Relaxed structures: SrCu4As2

In SrCu4As2, one As atom in 8 was replaced by S or Se. All runs used one cell of 28 atoms, in which the atoms and the lattice relaxed.

SrCu4As2 (R-3m), relaxed in r2SCAN+D3(BJ):
{"group": "R-3m", "cell": {"a": 4.129, "c": 23.35}, "sites": [["As", "6c", 0, 0, 0.2481], ["Cu", "6c", 0, 0, 0.1444], ["Cu", "6c", 0, 0, 0.441], ["Sr", "3a", 0, 0, 0]]}

S substituting for As in SrCu4As2 (R-3m), 1 in 8, relaxed in r2SCAN:
{"group": "R3m", "cell": {"a": 8.276, "c": 23.695}, "sites": [["As", "3a", 0, 0, 0.2466], ["As", "9b", 0.0004, 0.5002, 0.2496], ["As", "9b", 0.0012, 0.5006, 0.7526], ["Cu", "3a", 0, 0, 0.1429], ["Cu", "3a", 0, 0, 0.4333], ["Cu", "3a", 0, 0, 0.5556], ["Cu", "3a", 0, 0, 0.8419], ["Cu", "9b", 0.0108, 0.5054, 0.5583], ["Cu", "9b", 0.0114, 0.5057, 0.4454], ["Cu", "9b", 0.0152, 0.5076, 0.856], ["Cu", "9b", 0.0295, 0.5148, 0.1497], ["S", "3a", 0, 0, 0.7439], ["Sr", "3a", 0, 0, 0.9998], ["Sr", "9b", 0.0001, 0.5, 0.0004]]}

S substituting for As in SrCu4As2 (R-3m), 1 in 8, relaxed in PBE:
{"group": "R3m", "cell": {"a": 8.364, "c": 23.804}, "sites": [["As", "3a", 0, 0, 0.2469], ["As", "9b", 0.0008, 0.5004, 0.2501], ["As", "9b", 0.0016, 0.5008, 0.7522], ["Cu", "3a", 0, 0, 0.1424], ["Cu", "3a", 0, 0, 0.4319], ["Cu", "3a", 0, 0, 0.5565], ["Cu", "3a", 0, 0, 0.8418], ["Cu", "9b", 0.0112, 0.5056, 0.5593], ["Cu", "9b", 0.0125, 0.5063, 0.4444], ["Cu", "9b", 0.0153, 0.5076, 0.8564], ["Cu", "9b", 0.0294, 0.5147, 0.1494], ["S", "3a", 0, 0, 0.7433], ["Sr", "3a", 0, 0, 0.9997], ["Sr", "9b", 0.1667, 0.3334, 0.3339]]}

Se substituting for As in SrCu4As2 (R-3m), 1 in 8, relaxed in r2SCAN:
{"group": "R3m", "cell": {"a": 8.309, "c": 23.745}, "sites": [["As", "3a", 0, 0, 0.2469], ["As", "9b", 0.1667, 0.3334, 0.0852], ["As", "9b", 0.1668, 0.3336, 0.5821], ["Cu", "3a", 0, 0, 0.1445], ["Cu", "3a", 0, 0, 0.4339], ["Cu", "3a", 0, 0, 0.5547], ["Cu", "3a", 0, 0, 0.8489], ["Cu", "9b", 0.0011, 0.5005, 0.4465], ["Cu", "9b", 0.0062, 0.5031, 0.559], ["Cu", "9b", 0.0127, 0.5063, 0.8547], ["Cu", "9b", 0.0261, 0.5131, 0.1488], ["Se", "3a", 0, 0, 0.7455], ["Sr", "3a", 0, 0, 0.9998], ["Sr", "9b", 0.0033, 0.5017, 0.999]]}

Se substituting for As in SrCu4As2 (R-3m), 1 in 8, relaxed in PBE:
{"group": "R3m", "cell": {"a": 8.399, "c": 23.85}, "sites": [["As", "3a", 0, 0, 0.2472], ["As", "9b", 0.0002, 0.5001, 0.7515], ["As", "9b", 0.1667, 0.3334, 0.5826], ["Cu", "3a", 0, 0, 0.1441], ["Cu", "3a", 0, 0, 0.4327], ["Cu", "3a", 0, 0, 0.5557], ["Cu", "3a", 0, 0, 0.8491], ["Cu", "9b", 0.0016, 0.5008, 0.4455], ["Cu", "9b", 0.0064, 0.5032, 0.5601], ["Cu", "9b", 0.0124, 0.5062, 0.855], ["Cu", "9b", 0.0253, 0.5126, 0.1484], ["Se", "3a", 0, 0, 0.745], ["Sr", "3a", 0, 0, 0.9997], ["Sr", "9b", 0.0034, 0.5017, 0.9991]]}

Se substituting for As in SrCu4As2 (R-3m), 1 in 8, relaxed in r2SCAN+D3(BJ):
{"group": "R3m", "cell": {"a": 8.248, "c": 23.49}, "sites": [["As", "3a", 0, 0, 0.7525], ["As", "9b", 0.0001, 0.5, 0.7508], ["As", "9b", 0.1668, 0.3336, 0.582], ["Cu", "3a", 0, 0, 0.1506], ["Cu", "3a", 0, 0, 0.4448], ["Cu", "3a", 0, 0, 0.5662], ["Cu", "3a", 0, 0, 0.8558], ["Cu", "9b", 0.1675, 0.3349, 0.8873], ["Cu", "9b", 0.1695, 0.339, 0.774], ["Cu", "9b", 0.1724, 0.3447, 0.4783], ["Cu", "9b", 0.1788, 0.3575, 0.1851], ["Se", "3a", 0, 0, 0.2547], ["Sr", "3a", 0, 0, 0.0002], ["Sr", "9b", 0.1683, 0.3366, 0.3342]]}
